Relaxed structures: NiAs

In NiAs, every Ni atom was replaced by Li, Ti or Ag. Each began in the structure of NiAs, and the atoms and the lattice relaxed within its symmetry.

LiAs (P63/mmc), unstable to distortion according to a learned potential, relaxed in PBEsol (VASP):
{"group": "P6_3/mmc", "cell": {"a": 3.945, "c": 4.767}, "sites": [["As", "2c", "1/3", "2/3", 0.25], ["Li", "2a", 0, 0, 0]]}

LiAs (P63/mmc), unstable to distortion according to a learned potential, relaxed in PBE (GPAW):
{"group": "P6_3/mmc", "cell": {"a": 4.012, "c": 4.871}, "sites": [["As", "2c", "1/3", "2/3", 0.25], ["Li", "2a", 0, 0, 0]]}

AgAs (P63/mmc), relaxed in PBEsol (VASP):
{"group": "P6_3/mmc", "cell": {"a": 4.042, "c": 5.481}, "sites": [["Ag", "2a", 0, 0, 0], ["As", "2c", "1/3", "2/3", 0.25]]}

AgAs (P63/mmc), relaxed in PBE (GPAW):
{"group": "P6_3/mmc", "cell": {"a": 4.111, "c": 5.596}, "sites": [["Ag", "2a", 0, 0, 0], ["As", "2c", "1/3", "2/3", 0.25]]}
